Relaxed structures: HgSnS2

In HgSnS2, every Hg atom was replaced by Mg or Zn. Each began in the structure of HgSnS2, and the atoms and the lattice relaxed within its symmetry.

MgSnS2 (P-6m2), unstable to distortion according to a learned potential, relaxed in rev-vdW-DF2 (Quantum ESPRESSO):
{"group": "P-6m2", "cell": {"a": 4.029, "c": 16.765}, "sites": [["Mg", "2g", 0, 0, 0.1352], ["S", "2g", 0, 0, 0.2996], ["S", "2h", "1/3", "2/3", 0.1206], ["Sn", "2i", "2/3", "1/3", 0.3787]]}

ZnSnS2 (P-6m2), unstable to distortion according to a learned potential, relaxed in rev-vdW-DF2 (Quantum ESPRESSO):
{"group": "P-6m2", "cell": {"a": 3.837, "c": 17.328}, "sites": [["S", "2g", 0, 0, 0.2937], ["S", "2h", "1/3", "2/3", 0.1121], ["Sn", "2i", "2/3", "1/3", 0.3757], ["Zn", "2g", 0, 0, 0.1285]]}
